Computed properties of GeV4C4Sn (P3m1)

GeV4C4Sn was built from GeSi4C4Sn (P3m1; itself made from SiC by substitution) by replacing Si by V.

How was it computed?
We optimised the atoms and lattice with plane-wave r2SCAN in VASP, keeping the symmetry. For comparison we relaxed it with PBEsol (VASP) and the machine-learned potential MACE-MPA-0.

Computing times, on virtual CPUs of a shared server
Method | k-points | One run
r2SCAN (VASP) | 10×10×2 | not given
r2SCAN (GPAW) | 10×10×2 | 8.1 min on 8 CPUs
PBEsol (VASP) | 10×10×2 | not given
r2SCAN+rVV10 (VASP) | 10×10×2 | not given
MACE-MPA-0 | n/a | under 1 s on 1 CPU
One run is the wall time to compute the 10-atom cell from scratch, at fixed geometry with those k-points, plus any analysis of its bands, orbitals and charges, which differs between methods.

A machine-learned potential finds that this structure, once disturbed, distorts and gains at least 14 meV per atom. The density of states is a broadened average over interpolated bands, and can be 20% or more from the value at the Fermi level itself. The orbitals' densities at the program's own Fermi level add up to more than the r2SCAN density of states. Two such values in three are over 10% too low, and some by half. The formation energy's elemental references include diamond-cubic C.

Where are the atoms?
data_GeV4C4Sn
_symmetry_space_group_name_H-M 'P3m1'
_symmetry_Int_Tables_number 156
_cell_length_a 3.354
_cell_length_b 3.354
_cell_length_c 13.854
_cell_angle_alpha 90
_cell_angle_beta 90
_cell_angle_gamma 120
loop_
_atom_site_label
_atom_site_fract_x
_atom_site_fract_y
_atom_site_fract_z
C1 0 0 0.9715
C2 0.6667 0.3333 0.292
C3 0.3333 0.6667 0.1297
C4 0.3333 0.6667 0.8213
V1 0 0 0.8262
V2 0.3333 0.6667 0.9698
V3 0.6667 0.3333 0.153
V4 0.3333 0.6667 0.6795
Ge1 0 0 0.55
Sn1 0 0 0.3569

What is known of its stability?
At 0 K, MACE-MPA-0 finds no imaginary vibration in a supercell of 40 atoms. In r2SCAN it is unstable against its elements.

What does the calculation predict?
Formation energy (eV/atom): r2SCAN gives 0.155, PBEsol gives 0.249, MACE-MPA-0 gives 0.142
Volume per atom (Å³): r2SCAN gives 13.49, PBEsol gives 13.23, MACE-MPA-0 gives 13.39
Bulk modulus (GPa): MACE-MPA-0 gives 133
Density of states at E_F (states/eV per atom): r2SCAN gives 0.38, PBEsol gives 0.46

It has no band gap in r2SCAN, and the states at the Fermi level are mainly V d.